C12H8AgN5Te3 (C2)

C12H8AgN5Te3 was modelled from C12H8AgN5O3 (C2) by replacing O by Te.

Structure relaxed by r2SCAN+D3(BJ) in our DFT code. Also run on that structure: the hybrid HSE06+D3(BJ) (our DFT code).

Computing times, on virtual CPUs of a shared AMD EPYC server
Method | k-points | One run
r2SCAN+D3(BJ) (our DFT code) | 9×5×5 | 2.7 min on 4 CPUs
r2SCAN+D3(BJ) (VASP) | 9×5×5 | not given
rMS-RPBEl (VASP) | 9×5×5 | not given
r2SCAN (our DFT code) | 9×5×5 | 2.9 min on 2 CPUs
DD-r2SCANH (our DFT code) | 5×3×3 | 1.7 min on 6 CPUs
HSE06+D3(BJ) (our DFT code) | 9×5×5 | 1.8 min on 16 CPUs
One run is the wall time to compute the 29-atom cell from scratch, at fixed geometry with those k-points, plus any analysis of its bands, orbitals and charges, which differs between methods. One run of DD-r2SCANH (our DFT code) leaves out the run for its permittivity.

An atom moved by 1.8 Å as the cell relaxed, so its bonds may not be those that it was built with. The cell's proportions changed by 65% as it relaxed. A machine-learned potential finds that this structure, once disturbed, distorts and gains at least 13 meV per atom. Spin-orbit coupling is left out of the properties listed below, though the crystal holds Te. The formation energy's elemental references include diamond-cubic C.

The crystal is monoclinic, C2 (No. 5), with a = 24.636 Å, b = 6.702 Å, c = 5.027 Å, β = 93.4°. Its sites are H 4c (0.3785, 0.452, 0.163), 4c (0.2247, 0.527, 0.268), 4c (0.3086, 0.771, 0.066), 4c (0.1234, 0.370, 0.573); C 4c (0.3624, 0.302, 0.134), 4c (0.1754, 0.759, 0.077), 4c (0.1954, 0.564, 0.106), 4c (0.3232, 0.923, 0.079), 4c (0.1389, 0.478, 0.720), 4c (0.1914, 0.913, 0.259); N 4c (0.3802, 0.164, 0.308), 4c (0.2034, 0.043, 0.403), 2a (0, 0.994, 0); Te 2a (0, 0.305, 0), 4c (0.0392, 0.846, 0.308); Ag 2b (0, 0.437, 1/2).

In r2SCAN+D3(BJ) it is unstable against its elements.

Band gap (eV): r2SCAN+D3(BJ) gives 0.45, HSE06+D3(BJ) gives 1.07
Formation energy (eV/atom): r2SCAN+D3(BJ) gives 0.161
Volume per atom (Å³): r2SCAN+D3(BJ) gives 14.28
Harmonic-mean electron mass (m_e): r2SCAN+D3(BJ) gives 2.298, HSE06+D3(BJ) gives 2.113

In r2SCAN+D3(BJ) the gap is indirect; the valence edge is mainly Te p; the conduction edge is mainly C p and N p. The hybrid DD-r2SCANH in our DFT code disagrees on the band gap, giving 1.66 eV. The machine-learned potential MACE-MPA-0+D3(BJ) has no result, as it relaxes the crystal to another structure.